Relaxed structures: WO2

Films of WO2 with (100) faces were cut to different thicknesses. Each has the bulk's composition, and bare surfaces. The in-plane lattice was held at the bulk's, and all atoms relaxed.

The (100) surface of WO2 (P42/mnm), 5.0 Å film, relaxed in PBE:
6
Lattice="4.9967 0 0 0 2.7 0 0 0 17.6945" pbc="T T F"
O 4.424 1.35 6.277
W 4.66 0 7.662
O 0.909 1.35 8.537
O 3.407 0 9.157
W 2.162 1.35 10.032
O 1.926 0 11.418

The (100) surface of WO2 (P42/mnm), 7.5 Å film, relaxed in PBE:
9
Lattice="4.9967 0 0 0 2.7 0 0 0 20.1929" pbc="T T F"
O 4.732 1.35 6.297
W 0 0 7.677
O 1.231 1.35 8.528
O 3.667 0 9.029
W 2.498 1.35 10.096
O 1.329 0 11.164
O 3.766 1.35 11.665
W 0 0 12.516
O 0.264 1.35 13.896

The (100) surface of WO2 (P42/mnm), 10.0 Å film, relaxed in PBE:
12
Lattice="4.9967 0 0 0 2.7 0 0 0 22.6913" pbc="T T F"
O 4.58 1.35 6.307
W 4.831 0 7.687
O 1.084 1.35 8.493
O 3.475 0 8.987
W 2.337 1.35 10.116
O 1.181 0 11.148
O 3.679 1.35 11.543
W 4.836 0 12.575
O 0.977 1.35 13.704
O 3.583 0 14.198
W 2.333 1.35 15.004
O 2.081 0 16.384

The (100) surface of WO2 (P42/mnm), 12.5 Å film, relaxed in PBE:
15
Lattice="4.9967 0 0 0 2.7 0 0 0 25.1898" pbc="T T F"
O 4.745 1.35 6.312
W 0.013 0 7.689
O 1.272 1.35 8.48
O 3.649 0 8.977
W 2.513 1.35 10.116
O 1.365 0 11.145
O 3.872 1.35 11.51
W 0 0 12.595
O 1.124 1.35 13.679
O 3.631 0 14.045
W 2.484 1.35 15.073
O 1.348 0 16.213
O 3.725 1.35 16.71
W 4.984 0 17.5
O 0.251 1.35 18.878
